Lu4GdNi19B6 (P6/mmm)

The starting structure is that of Lu5Ni19B6 (P6/mmm), with the Lu on one of its sites replaced by Gd.

VASP relaxed the atoms and the lattice in PBE+U, with PBE PAW potentials (B, Ni_pv, Gd, Lu_3), a 520 eV cutoff, Gaussian smearing of 0.1 eV, U = 6 eV on Gd f and 6×6×2 k-points along the computed cell's own vectors. The spins are collinear and spin–orbit coupling is left out, so no moment has an orbital part. An atom's moment is the part within a sphere round it, so the atoms' moments needn't add up to the cell's.

Computing times, on virtual CPUs of a shared Intel Xeon server
Method | k-points | Work | Runs | Total CPU time
PBE+U (VASP) | 6×6×2 | 1 cell of 30 atoms, relaxed | 3 | 24 h
A total includes any relaxation, mostly from another method's geometry, and further runs for band edges, spin states, other properties or references, whose cells and meshes can differ.

The PBE+U formation energy is against the pure elements, each relaxed by the same method, and has no fitted corrections. In a test on known compounds, such values lay typically 0.05 eV per atom from measured enthalpies, and over 0.18 in one case of ten. It doesn't show whether the crystal is stable against other compounds.

The crystal is hexagonal (P6/mmm). Its 30-atom cell in POSCAR format:
Lu4GdNi19B6
1.0
4.9291 0 0
-2.4646 4.2688 0
0 0 16.9842
B Ni Gd Lu
6 19 1 4
Direct
0.6667 0.3333 0.9097
0.3333 0.6667 0.9097
0.3333 0.6667 0.0903
0.6667 0.3333 0.0903
0.3333 0.6667 0.5
0.6667 0.3333 0.5
0.5 0 0
0.5 0.5 0
0.6667 0.3333 0.2943
0.3333 0.6667 0.2943
0.3333 0.6667 0.7057
0.6667 0.3333 0.7057
0 0.5 0.1758
0.5 0 0.1758
0.5 0.5 0.1758
0 0.5 0.8242
0.5 0 0.8242
0.5 0.5 0.8242
0 0.5 0.4133
0.5 0 0.4133
0.5 0.5 0.4133
0 0.5 0.5867
0.5 0 0.5867
0.5 0.5 0.5867
0 0.5 0
0 0 0.5
0 0 0.7041
0 0 0.2959
0 0 0.9043
0 0 0.0957

Spin moments in μB, in the same order of atoms:
PBE+U: 0.00 0.00 0.00 0.00 −0.01 −0.01 0.00 0.00 −0.01 −0.01 −0.01 −0.01 0.00 0.00 0.00 0.00 0.00 0.00 −0.02 −0.02 −0.02 −0.02 −0.02 −0.02 0.00 6.89 0.00 0.00 0.00 0.00

Net spin moment of the 30-atom cell: PBE+U gives 7.00 μB
Formation energy: PBE+U gives −0.493 eV/atom
Volume: PBE+U gives 11.91 Å³ per atom

In PBE+U the state given has parallel spins, and no gap or one of under 0.1 eV. Its spins started with sizes of 1.5 μB on Ni and 7 μB on Gd. The crystal was first relaxed from a start with the spin of Gd opposed to those of the 3d metals, and one other pattern of signs was then tried at that geometry. That ended with much the same moments as the first. An order that wasn't tried may lie lower. The relaxation kept the symmetry of the atoms and their starting spins. Any distortions of under 0.02 Å were then averaged out.